Relaxed structures: CaCN2

Biaxial strain was applied to CaCN2 in the (0001) plane. Positive strain is tensile. The atoms and the rest of the lattice relaxed, so that the only stress is the imposed one.

CaCN2 (R-3m), -0.8% biaxial strain in the (0001) plane, relaxed in r2SCAN (VASP):
{"group": "R-3m", "cell": {"a": 3.659, "c": 14.892}, "sites": [["C", "3b", 0, 0, 0.5], ["Ca", "3a", 0, 0, 0], ["N", "6c", 0, 0, 0.4174]]}

CaCN2 (R-3m), -0.8% biaxial strain in the (0001) plane, relaxed in PBEsol (Quantum ESPRESSO):
{"group": "R-3m", "cell": {"a": 3.627, "c": 14.832}, "sites": [["C", "3b", 0, 0, 0.5], ["Ca", "3a", 0, 0, 0], ["N", "6c", 0, 0, 0.4168]]}

CaCN2 (R-3m), -0.8% biaxial strain in the (0001) plane, relaxed in PBE (SIESTA):
{"group": "R-3m", "cell": {"a": 3.693, "c": 14.944}, "sites": [["C", "3b", 0, 0, 0.5], ["Ca", "3a", 0, 0, 0], ["N", "6c", 0, 0, 0.416]]}

CaCN2 (R-3m), +0.8% biaxial strain in the (0001) plane, relaxed in r2SCAN (VASP):
{"group": "R-3m", "cell": {"a": 3.718, "c": 14.768}, "sites": [["C", "3b", 0, 0, 0.5], ["Ca", "3a", 0, 0, 0], ["N", "6c", 0, 0, 0.4167]]}

CaCN2 (R-3m), +0.8% biaxial strain in the (0001) plane, relaxed in PBEsol (Quantum ESPRESSO):
{"group": "R-3m", "cell": {"a": 3.686, "c": 14.705}, "sites": [["C", "3b", 0, 0, 0.5], ["Ca", "3a", 0, 0, 0], ["N", "6c", 0, 0, 0.416]]}

CaCN2 (R-3m), +0.8% biaxial strain in the (0001) plane, relaxed in PBE (SIESTA):
{"group": "R-3m", "cell": {"a": 3.753, "c": 14.82}, "sites": [["C", "3b", 0, 0, 0.5], ["Ca", "3a", 0, 0, 0], ["N", "6c", 0, 0, 0.4152]]}

CaCN2 (R-3m), +1.6% biaxial strain in the (0001) plane, relaxed in r2SCAN (VASP):
{"group": "R-3m", "cell": {"a": 3.748, "c": 14.707}, "sites": [["C", "3b", 0, 0, 0.5], ["Ca", "3a", 0, 0, 0], ["N", "6c", 0, 0, 0.4163]]}

CaCN2 (R-3m), +1.6% biaxial strain in the (0001) plane, relaxed in PBEsol (Quantum ESPRESSO):
{"group": "R-3m", "cell": {"a": 3.715, "c": 14.642}, "sites": [["C", "3b", 0, 0, 0.5], ["Ca", "3a", 0, 0, 0], ["N", "6c", 0, 0, 0.4156]]}

CaCN2 (R-3m), +1.6% biaxial strain in the (0001) plane, relaxed in PBE (SIESTA):
{"group": "R-3m", "cell": {"a": 3.782, "c": 14.759}, "sites": [["C", "3b", 0, 0, 0.5], ["Ca", "3a", 0, 0, 0], ["N", "6c", 0, 0, 0.4148]]}

CaCN2 (R-3m), +1.6% biaxial strain in the (0001) plane, other dimensions held, relaxed in r2SCAN (VASP):
{"group": "R-3m", "cell": {"a": 3.748, "c": 14.83}, "sites": [["C", "3b", 0, 0, 0.5], ["Ca", "3a", 0, 0, 0], ["N", "6c", 0, 0, 0.4169]]}

CaCN2 (R-3m), +1.6% biaxial strain in the (0001) plane, other dimensions held, relaxed in PBEsol (Quantum ESPRESSO):
{"group": "R-3m", "cell": {"a": 3.715, "c": 14.768}, "sites": [["C", "3b", 0, 0, 0.5], ["Ca", "3a", 0, 0, 0], ["N", "6c", 0, 0, 0.4163]]}

CaCN2 (R-3m), +1.6% biaxial strain in the (0001) plane, other dimensions held, relaxed in PBE (SIESTA):
{"group": "R-3m", "cell": {"a": 3.782, "c": 14.882}, "sites": [["C", "3b", 0, 0, 0.5], ["Ca", "3a", 0, 0, 0], ["N", "6c", 0, 0, 0.4155]]}
